Crystal record: SrNiPdSn2 (P4/nmm)

This crystal was modelled from SrNiIrSn2 (P4/nmm) by replacing Ir by Pd.

Method
The geometry is from r2SCAN (VASP, 450 eV cutoff) under symmetry constraints. Values from PBEsol (VASP) and the machine-learned potential PET-OMat-S follow a separate relaxation.

Computing times, on virtual CPUs of a shared AMD EPYC server
Method | k-points | One run
r2SCAN (VASP) | 7×7×3 | 2.8 min on 8 CPUs
PBEsol (VASP) | 7×7×3 | 3.2 min on 2 CPUs
PET-OMat-S | n/a | under 1 s on 1 CPU
One run is the wall time to compute the 10-atom cell from scratch, at fixed geometry with those k-points, plus any analysis of its bands, orbitals and charges, which differs between methods.

A machine-learned potential finds that this structure, once disturbed, distorts and gains at least 12 meV per atom. The properties listed below are for a state with no moment on Ni. The density of states is a broadened average over interpolated bands, and can be 20% or more from the value at the Fermi level itself.

Properties
Formation energy (eV/atom): r2SCAN gives −0.578, PBEsol gives −0.591, PET-OMat-S gives −0.557
Volume per atom (Å³): r2SCAN gives 22.19, PBEsol gives 21.65, PET-OMat-S gives 22.66
Density of states at E_F (states/eV per atom): r2SCAN gives 0.51, PBEsol gives 0.54

It has no band gap in r2SCAN.

Stability
At 0 K, PET-OMat-S finds it unstable, with imaginary vibration at the zone centre (down to 41i cm⁻¹).

Structure
The crystal is tetragonal (P4/nmm). Its primitive cell in extended XYZ format, in Å:
10
Lattice="4.5347 0 0 0 4.5347 0 0 0 10.7907" pbc="T T T"
Ni 0 0 0
Ni 2.267 2.267 0
Sr 2.267 0 2.579
Sr 0 2.267 8.211
Sn 0 0 5.395
Sn 2.267 2.267 5.395
Sn 2.267 0 9.637
Sn 0 2.267 1.154
Pd 2.267 0 6.912
Pd 0 2.267 3.879